Relaxed structures: AgInAsCl

Biaxial strain was applied to AgInAsCl in the (001) plane. Positive strain is tensile. Indices refer to the conventional cell of the ordered crystal (I212121). The atoms and the rest of the lattice relaxed, so that the only stress is the imposed one.

AgInAsCl (I212121), -2% biaxial strain in the (001) plane, relaxed in PBE (Quantum ESPRESSO):
{"group": "I2_12_12_1", "cell": {"a": 6.149, "b": 6.577, "c": 11.565}, "sites": [["Ag", "4c", 0, 0.25, 0.3659], ["As", "4a", 0.2257, 0, 0.25], ["Cl", "4b", 0.25, 0.4493, 0], ["In", "4c", 0, 0.25, 0.8432]]}

AgInAsCl (I212121), -1% biaxial strain in the (001) plane, relaxed in PBE (Quantum ESPRESSO):
{"group": "I2_12_12_1", "cell": {"a": 6.212, "b": 6.645, "c": 11.431}, "sites": [["Ag", "4c", 0, 0.25, 0.362], ["As", "4a", 0.2295, 0, 0.25], ["Cl", "4b", 0.25, 0.4477, 0], ["In", "4c", 0, 0.25, 0.8441]]}

AgInAsCl (I212121), +1% biaxial strain in the (001) plane, relaxed in PBE (Quantum ESPRESSO):
{"group": "I2_12_12_1", "cell": {"a": 6.337, "b": 6.779, "c": 11.204}, "sites": [["Ag", "4c", 0, 0.25, 0.354], ["As", "4a", 0.2359, 0, 0.25], ["Cl", "4b", 0.25, 0.4438, 0], ["In", "4c", 0, 0.25, 0.8457]]}

AgInAsCl (I212121), +2% biaxial strain in the (001) plane, relaxed in PBE (Quantum ESPRESSO):
{"group": "I2_12_12_1", "cell": {"a": 6.4, "b": 6.846, "c": 11.091}, "sites": [["Ag", "4c", 0, 0.25, 0.3506], ["As", "4a", 0.2383, 0, 0.25], ["Cl", "4b", 0.25, 0.4418, 0], ["In", "4c", 0, 0.25, 0.8462]]}

AgInAsCl (I212121), +2% biaxial strain in the (001) plane, other dimensions held, relaxed in PBE (Quantum ESPRESSO):
{"group": "I2_12_12_1", "cell": {"a": 6.4, "b": 6.846, "c": 11.321}, "sites": [["Ag", "4c", 0, 0.25, 0.3457], ["As", "4a", 0.2409, 0, 0.25], ["Cl", "4b", 0.25, 0.4376, 0], ["In", "4c", 0, 0.25, 0.8477]]}
